Relaxed structures: LaC2

Films of LaC2 with (110) faces were cut to different thicknesses. Each has the bulk's composition, and bare surfaces. The in-plane lattice was held at the bulk's, and all atoms relaxed.

The (110) surface of LaC2 (I4/mmm), 5.5 Å film, relaxed in PBEsol (GPAW):
6
Lattice="4.2683 0 0 -0.7252 4.2062 0 0 0 15.7498" pbc="T T F"
C 3.771 0.418 6.499
C -0.228 3.788 6.499
La 1.772 2.103 6.588
La 0 0 9.162
C 2.268 1.685 9.25
C 1.275 2.522 9.25

The (110) surface of LaC2 (I4/mmm), 5.5 Å film, relaxed in PBE (SIESTA):
6
Lattice="4.3237 -0.0001 0 -0.7347 4.2608 0 0 0 15.7498" pbc="T T F"
C 3.815 0.428 6.478
C -0.226 3.832 6.478
La 1.794 2.13 6.571
La 0 0 9.179
C 2.303 1.702 9.272
C 1.286 2.559 9.272

The (110) surface of LaC2 (I4/mmm), 11.0 Å film, relaxed in PBEsol (GPAW):
12
Lattice="4.2683 0 0 -0.7252 4.2062 0 0 0 21.2494" pbc="T T F"
C 3.775 0.415 6.456
C -0.232 3.791 6.456
La 1.772 2.103 6.609
C 2.269 1.684 9.229
C 1.274 2.522 9.229
La 0 0 9.274
C 3.77 0.419 12.02
La 1.772 2.103 11.975
C -0.227 3.787 12.02
La 0 0 14.641
C 2.264 1.688 14.793
C 1.279 2.518 14.793

The (110) surface of LaC2 (I4/mmm), 11.0 Å film, relaxed in PBE (SIESTA):
12
Lattice="4.3237 -0.0001 0 -0.7347 4.2608 0 0 0 21.2494" pbc="T T F"
C 3.819 0.425 6.407
C -0.23 3.835 6.407
La 1.794 2.13 6.562
C 2.304 1.701 9.214
C 1.285 2.559 9.214
La 0 0 9.258
C 3.814 0.429 12.035
La 1.794 2.13 11.991
C -0.225 3.832 12.035
La 0 0 14.688
C 2.299 1.705 14.842
C 1.29 2.556 14.842
